Relaxed structures: Nb3Ge

Superlattices of Nb3Ge and Nb3Sb were built with (001) interfaces. Each has n planes of Ge and then n of Sb, and n was varied. Each stands free: its atoms and lattice relaxed, so the two kinds of layer share one in-plane lattice. The two pure crystals are given unstrained, in the same structure.

Nb3Ge (Pm-3n), relaxed in MS-B86bl (VASP):
{"group": "Pm-3n", "cell": {"a": 5.133}, "sites": [["Ge", "2a", 0, 0, 0], ["Nb", "6c", 0, 0.5, 0.25]]}

Nb3Ge (Pm-3n), relaxed in HSE06 (our DFT code):
{"group": "Pm-3n", "cell": {"a": 5.129}, "sites": [["Ge", "2a", 0, 0, 0], ["Nb", "6c", 0, 0.5, 0.25]]}

Nb6GeSb (Pm-3), 1 + 1 superlattice, relaxed in PBEsol (our DFT code):
{"group": "Pm-3", "cell": {"a": 5.175}, "sites": [["Ge", "1b", 0.5, 0.5, 0.5], ["Nb", "6f", 0, 0.5, 0.2538], ["Sb", "1a", 0, 0, 0]]}

Nb6GeSb (Pm-3), 1 + 1 superlattice, relaxed in MS-B86bl (VASP):
{"group": "Pm-3", "cell": {"a": 5.205}, "sites": [["Ge", "1b", 0.5, 0.5, 0.5], ["Nb", "6f", 0, 0.5, 0.2533], ["Sb", "1a", 0, 0, 0]]}

Nb6GeSb (Pm-3), 1 + 1 superlattice, relaxed in HSE06 (our DFT code):
{"group": "Pm-3", "cell": {"a": 5.198}, "sites": [["Ge", "1b", 0.5, 0.5, 0.5], ["Nb", "6f", 0, 0.5, 0.2532], ["Sb", "1a", 0, 0, 0]]}

Nb6GeSb (P-4m2), 2 + 2 superlattice, relaxed in PBEsol (our DFT code):
{"group": "P-4m2", "cell": {"a": 5.175, "c": 10.337}, "sites": [["Ge", "2g", 0, 0.5, 0.6247], ["Nb", "1b", 0.5, 0.5, 0], ["Nb", "1c", 0.5, 0.5, 0.5], ["Nb", "2f", 0.5, 0.5, 0.2547], ["Nb", "4j", 0, 0.2455, 0.3802], ["Nb", "4j", 0, 0.2531, 0.8695], ["Sb", "2g", 0, 0.5, 0.1258]]}

Nb6GeSb (P-4m2), 2 + 2 superlattice, relaxed in MS-B86bl (VASP):
{"group": "P-4m2", "cell": {"a": 5.206, "c": 10.374}, "sites": [["Ge", "2g", 0, 0.5, 0.6251], ["Nb", "1b", 0.5, 0.5, 0], ["Nb", "1c", 0.5, 0.5, 0.5], ["Nb", "2f", 0.5, 0.5, 0.2544], ["Nb", "4j", 0, 0.2449, 0.3802], ["Nb", "4j", 0, 0.2524, 0.8697], ["Sb", "2g", 0, 0.5, 0.1257]]}

Nb6GeSb (P-4m2), 2 + 2 superlattice, relaxed in HSE06 (our DFT code):
{"group": "P-4m2", "cell": {"a": 5.211, "c": 10.325}, "sites": [["Ge", "2g", 0, 0.5, 0.6255], ["Nb", "1b", 0.5, 0.5, 0], ["Nb", "1c", 0.5, 0.5, 0.5], ["Nb", "2f", 0.5, 0.5, 0.2542], ["Nb", "4j", 0, 0.2419, 0.38], ["Nb", "4j", 0, 0.2499, 0.8699], ["Sb", "2g", 0, 0.5, 0.1254]]}

Nb3Sb (Pm-3n), relaxed in MS-B86bl (VASP):
{"group": "Pm-3n", "cell": {"a": 5.264}, "sites": [["Nb", "6c", 0, 0.5, 0.25], ["Sb", "2a", 0, 0, 0]]}

Nb3Sb (Pm-3n), relaxed in HSE06 (our DFT code):
{"group": "Pm-3n", "cell": {"a": 5.255}, "sites": [["Nb", "6c", 0, 0.5, 0.25], ["Sb", "2a", 0, 0, 0]]}
